Relaxed structures: ZnSnO3

Films of ZnSnO3 with (001) faces were cut to different thicknesses. Each has the bulk's composition, and bare surfaces. Indices refer to the conventional cell of the ordered crystal (C2/m). The in-plane lattice was held at the bulk's, and all atoms relaxed.

ZnSnO3 (C2/m), relaxed in PBEsol (VASP):
{"group": "C2/m", "cell": {"a": 11.13, "b": 3.219, "c": 8.184, "beta": 112.92}, "sites": [["O", "4i", 0.0391, 0.5, 0.7456], ["O", "4i", 0.1877, 0, 0.5812], ["O", "4i", 0.1988, 0, 0.0912], ["Sn", "4i", 0.168, 0, 0.821], ["Zn", "4i", 0.132, 0.5, 0.4286]]}

The (001) surface of ZnSnO3 (C2/m), 7.5 Å film, relaxed in PBEsol (VASP):
10
Lattice="3.2186 0 0 -1.6093 5.5647 0 0 0 19.1629" pbc="T T F"
O 1.609 3.254 6.178
Sn 0 2.462 7.103
O 1.609 1.203 7.751
O 0 3.473 8.885
Zn 0 5.509 9.137
Zn 1.609 3.243 10.025
O 1.609 5.278 10.278
O 1.609 1.983 11.412
Sn 0 0.724 12.06
O 0 5.497 12.985

The (001) surface of ZnSnO3 (C2/m), 15.1 Å film, relaxed in PBEsol (VASP):
20
Lattice="3.2186 0 0 -1.6093 5.5647 0 0 0 26.7006" pbc="T T F"
O 1.609 3.215 6.183
Sn 0 2.386 7.077
O 1.609 1.105 7.674
O 0 3.364 8.88
Zn 0 5.412 9.06
Zn 1.609 3.183 10.027
O 1.609 5.212 10.202
O 1.609 1.841 11.35
Sn 0 0.674 11.985
O 0 5.077 12.706
O 0 1.296 13.994
Sn 1.609 0.135 14.715
O 1.609 4.532 15.351
O 1.609 1.162 16.499
Zn 1.609 3.19 16.673
Zn 0 0.961 17.641
O 0 3.009 17.821
O 1.609 5.268 19.026
Sn 0 3.987 19.623
O 1.609 3.158 20.518

The (001) surface of ZnSnO3 (C2/m), 22.6 Å film, relaxed in PBEsol (VASP):
30
Lattice="3.2186 0 0 -1.6093 5.5647 0 0 0 34.2382" pbc="T T F"
O 1.609 3.152 6.16
Sn 0 2.321 7.052
O 1.609 1.039 7.647
O 0 3.298 8.856
Zn 0 5.346 9.032
Zn 1.609 3.122 10.004
O 1.609 5.151 10.174
O 1.609 1.782 11.329
Sn 0 0.612 11.958
O 0 5.012 12.671
O 0 1.221 13.973
Sn 1.609 0.052 14.684
O 1.609 4.442 15.298
O 1.609 1.065 16.476
Zn 1.609 3.099 16.616
Zn 0 0.896 17.622
O 0 2.93 17.762
O 1.609 5.118 18.94
Sn 0 3.943 19.554
O 1.609 2.774 20.265
O 0 4.548 21.567
Sn 1.609 3.384 22.28
O 0 2.213 22.909
O 1.609 4.409 24.064
Zn 0 0.874 24.234
Zn 0 4.214 25.206
O 1.609 0.697 25.383
O 0 2.956 26.591
Sn 1.609 1.674 27.187
O 0 0.843 28.078
